Al3B3N3SbP2 (P-62m)

This crystal was modelled from AlBNP (P-6m2; itself made from BN by substitution) by replacing 33.3% of the P by Sb in an ordered pattern.

The geometry is from PBE+D3(BJ) (GPAW, 850 eV cutoff) under symmetry constraints.

Computing times, on virtual CPUs of a shared server
Method | k-points | One run
PBE+D3(BJ) (GPAW) | 7×7×5 | 4.5 min on 2 CPUs
r2SCAN (VASP) | 7×7×5 | not given
HSE06 (VASP) | 4×4×3 | not given
One run is the wall time to compute the 12-atom cell from scratch, at fixed geometry with those k-points, plus any analysis of its bands, orbitals and charges, which differs between methods.

A machine-learned potential finds that this structure, once disturbed, distorts and gains at least 23 meV per atom. The density of states is a broadened average over interpolated bands, and can be 20% or more from the value at the Fermi level itself. The orbitals' densities at the program's own Fermi level add up to more than the PBE+D3(BJ) density of states. Two such values in three are over 10% too low, and some by half. The formation energy's elemental references include orthorhombic P.

{"space_group": "P-62m (No. 189)", "abc_angstrom": [5.628, 5.628, 6.355], "angles": [90, 90, 120], "sites": [["B", "3f", 0, 0.6329, 0], ["N", "3g", 0, 0.3323, 0.5], ["Al", "3g", 0, 0.6654, 0.5], ["Sb", "1a", 0, 0, 0], ["P", "2c", 0.3333, 0.6667, 0]]}

Method | Formation energy (eV/atom) | Volume per atom (Å³) | Density of states within 0.4 eV of E_F (states/eV per atom)
PBE+D3(BJ) | −0.223 | 14.53 | 0.06

It has no band gap in PBE+D3(BJ), and the states at the Fermi level are mainly Sb p, B p and N p.